Crystal record: Cu3ZnGa2 (P4/mmm)

Cu3ZnGa2 was modelled from Ir3ZnGa2 (P4/mmm) by replacing Ir by Cu.

Method
Our DFT code relaxed the cell in r2SCAN, with our DFT code's soft PAW datasets, plane waves to 500 eV, Gaussian smearing of 0.1 eV. A copy was also relaxed with the hybrid HSE06 (our DFT code) and the machine-learned potential PET-OMat-S.

Computing times, on virtual CPUs of a shared AMD EPYC server
Method | k-points | One run
r2SCAN (our DFT code) | 14×14×5 | 59 s on 1 CPU
v2-sregTM (VASP) | 14×14×5 | not given
SCAN (VASP) | 14×14×5 | not given
HSE06 (our DFT code) | 11×11×4 | 35 s on 6 CPUs
PET-OMat-S | n/a | under 1 s on 1 CPU
One run is the wall time to compute the 6-atom cell from scratch, at fixed geometry with those k-points, plus any analysis of its bands, orbitals and charges, which differs between methods.

A machine-learned potential finds that this structure, once disturbed, distorts and gains at least 26 meV per atom. HSE06 tends to make a metal's bands too wide and its moments too large, so a GGA is often nearer to measurement. The density of states is a broadened average over interpolated bands, and can be 20% or more from the value at the Fermi level itself.

Structure
The crystal is tetragonal (P4/mmm). Its primitive cell in POSCAR format:
Cu3ZnGa2
1.0
3.0642 0 0
0 3.0642 0
0 0 8.3188
Zn Ga Cu
1 2 3
Direct
0.5 0.5 0.5
0.5 0.5 0.1703
0.5 0.5 0.8297
0 0 0
0 0 0.3362
0 0 0.6638

Properties
Formation energy (eV/atom): r2SCAN gives −0.033, HSE06 gives −0.080, PET-OMat-S gives −0.039
Volume per atom (Å³): r2SCAN gives 13.02, HSE06 gives 13.48, PET-OMat-S gives 13.58
Density of states at E_F (states/eV per atom): r2SCAN gives 0.22, HSE06 gives 0.19
Highest phonon at Γ (cm⁻¹): r2SCAN gives 196, HSE06 gives 186, PET-OMat-S gives 185

It has no band gap in r2SCAN. It has none in HSE06 either.

Stability
At 0 K, r2SCAN finds no imaginary vibration at the zone centre, though PBEsol in our DFT code finds it unstable against strain.